Relaxed structures: Ge2Sn

Films of Ge2Sn with (11-20) faces were cut to different thicknesses. Hydrogen caps every broken bond. Indices refer to the conventional cell of the ordered crystal (P-3m1). On the cubic axes of the simpler crystal in which Sn and Ge aren't told apart, (11-20) is of the type {110}. The in-plane lattice was held at the bulk's, and all atoms relaxed.

The (11-20) surface of Ge2Sn (P-3m1), 4.3 Å film, hydrogen-capped, relaxed in PBE:
24
Lattice="10.5485 0 0 0 7.4349 0 0 0 17.9766" pbc="T T F"
H 8.868 0.344 6.537
H 1.68 7.091 6.537
H 1.747 2.993 6.646
H 8.802 4.442 6.646
H 5.148 1.796 6.75
H 5.4 5.638 6.75
Sn 8.357 1.229 7.942
Ge 1.233 3.734 7.913
Ge 9.316 3.701 7.913
Sn 2.191 6.206 7.942
Ge 5.698 1.168 8.063
Ge 4.85 6.267 8.063
Ge 4.85 2.55 9.914
Ge 5.698 4.885 9.914
Sn 2.191 2.489 10.035
Sn 8.357 4.946 10.035
Ge 1.233 0.017 10.064
Ge 9.316 7.418 10.064
H 5.4 1.921 11.227
H 5.148 5.514 11.227
H 8.802 0.724 11.331
H 1.747 6.711 11.331
H 1.68 3.373 11.44
H 8.868 4.062 11.44

The (11-20) surface of Ge2Sn (P-3m1), 6.4 Å film, hydrogen-capped, relaxed in PBE:
30
Lattice="10.5485 0 0 0 7.4349 0 0 0 20.1229" pbc="T T F"
H 8.806 0.366 6.489
H 1.743 7.069 6.489
H 1.744 2.956 6.646
H 8.805 4.479 6.646
H 5.078 1.802 6.819
H 5.47 5.633 6.819
Sn 8.334 1.243 7.916
Ge 1.237 3.725 7.902
Ge 9.311 3.71 7.902
Sn 2.215 6.192 7.916
Ge 5.673 1.187 8.123
Ge 4.876 6.248 8.123
Ge 9.305 0.019 10.061
Sn 2.158 2.482 10.061
Ge 4.852 2.514 10.061
Ge 5.696 4.921 10.061
Sn 8.391 4.953 10.061
Ge 1.243 7.416 10.061
Ge 5.673 1.187 12
Ge 4.876 6.248 12
Sn 8.334 1.243 12.207
Ge 1.237 3.725 12.221
Ge 9.311 3.71 12.221
Sn 2.215 6.192 12.207
H 5.078 1.802 13.304
H 5.47 5.633 13.304
H 1.744 2.956 13.477
H 8.805 4.479 13.477
H 8.806 0.366 13.634
H 1.743 7.069 13.634

The (11-20) surface of Ge2Sn (P-3m1), 8.6 Å film, hydrogen-capped, relaxed in PBE:
36
Lattice="10.5485 0 0 0 7.4349 0 0 0 22.2691" pbc="T T F"
H 8.768 0.374 6.46
H 1.781 7.061 6.46
H 1.735 2.951 6.628
H 8.813 4.484 6.628
H 5.035 1.81 6.882
H 5.514 5.624 6.882
Sn 8.321 1.25 7.896
Ge 1.239 3.722 7.889
Ge 9.309 3.713 7.889
Sn 2.227 6.185 7.896
Ge 5.669 1.189 8.166
Ge 4.88 6.246 8.166
Ge 9.305 0.017 10.033
Ge 1.244 7.417 10.033
Sn 2.166 2.481 10.055
Ge 4.866 2.499 10.129
Ge 5.682 4.936 10.129
Sn 8.382 4.954 10.055
Ge 5.682 1.218 12.14
Ge 4.866 6.217 12.14
Sn 8.382 1.237 12.214
Ge 1.244 3.7 12.236
Ge 9.305 3.735 12.236
Sn 2.166 6.198 12.214
Ge 4.88 2.529 14.103
Ge 5.669 4.906 14.103
Ge 1.239 0.004 14.381
Sn 2.227 2.467 14.373
Sn 8.321 4.968 14.373
Ge 9.309 7.431 14.381
H 5.514 1.907 15.387
H 5.035 5.528 15.387
H 8.813 0.767 15.642
H 1.735 6.668 15.642
H 1.781 3.344 15.809
H 8.768 4.091 15.809
